Relaxed structures: BiSbAs2O8

A uniaxial stress strained BiSbAs2O8 along [001]. Positive strain is tensile. Indices refer to the conventional cell of the ordered crystal (Pm). The atoms and the rest of the lattice relaxed, so that the only stress is the imposed one.

BiSbAs2O8 (Pm), +1% uniaxial strain along [001], relaxed in rVV10:
{"group": "Pm", "cell": {"a": 4.805, "b": 7.241, "c": 5.262, "beta": 96.4}, "sites": [["As", "1a", 0.3117, 0, 0.384], ["As", "1b", 0.693, 0.5, 0.6157], ["Bi", "1a", 0.8371, 0, 0.8642], ["O", "1a", 0.2462, 0, 0.7023], ["O", "1a", 0.6709, 0, 0.4149], ["O", "1b", 0.3306, 0.5, 0.5533], ["O", "1b", 0.7811, 0.5, 0.3018], ["O", "2c", 0.1689, 0.1824, 0.2004], ["O", "2c", 0.8146, 0.3185, 0.8013], ["Sb", "1b", 0.1625, 0.5, 0.1603]]}

BiSbAs2O8 (Pm), +2% uniaxial strain along [001], relaxed in rVV10:
{"group": "Pm", "cell": {"a": 4.788, "b": 7.237, "c": 5.314, "beta": 96.54}, "sites": [["As", "1a", 0.3105, 0, 0.3837], ["As", "1b", 0.6941, 0.5, 0.6159], ["Bi", "1a", 0.8357, 0, 0.8601], ["O", "1a", 0.2445, 0, 0.6992], ["O", "1a", 0.6714, 0, 0.4186], ["O", "1b", 0.3302, 0.5, 0.5523], ["O", "1b", 0.7812, 0.5, 0.3043], ["O", "2c", 0.1701, 0.1826, 0.2004], ["O", "2c", 0.8143, 0.3183, 0.8006], ["Sb", "1b", 0.1636, 0.5, 0.1637]]}

BiSbAs2O8 (Pm), +3% uniaxial strain along [001], relaxed in rVV10:
{"group": "Pm", "cell": {"a": 4.773, "b": 7.233, "c": 5.366, "beta": 96.69}, "sites": [["As", "1a", 0.3094, 0, 0.3834], ["As", "1b", 0.6952, 0.5, 0.6161], ["Bi", "1a", 0.8344, 0, 0.856], ["O", "1a", 0.2434, 0, 0.6963], ["O", "1a", 0.6718, 0, 0.4217], ["O", "1b", 0.3299, 0.5, 0.5515], ["O", "1b", 0.7811, 0.5, 0.3068], ["O", "2c", 0.1711, 0.1828, 0.2007], ["O", "2c", 0.8141, 0.3182, 0.7998], ["Sb", "1b", 0.1644, 0.5, 0.1671]]}

BiSbAs2O8 (Pm), +3% uniaxial strain along [001], other dimensions held, relaxed in rVV10:
{"group": "Pm", "cell": {"a": 4.823, "b": 7.245, "c": 5.367, "beta": 96.42}, "sites": [["As", "1a", 0.3078, 0, 0.3824], ["As", "1b", 0.6966, 0.5, 0.6168], ["Bi", "1a", 0.8344, 0, 0.8529], ["O", "1a", 0.2391, 0, 0.6948], ["O", "1a", 0.6667, 0, 0.4214], ["O", "1b", 0.3349, 0.5, 0.5516], ["O", "1b", 0.7863, 0.5, 0.3088], ["O", "2c", 0.1709, 0.1829, 0.2009], ["O", "2c", 0.8132, 0.318, 0.7996], ["Sb", "1b", 0.1659, 0.5, 0.1702]]}
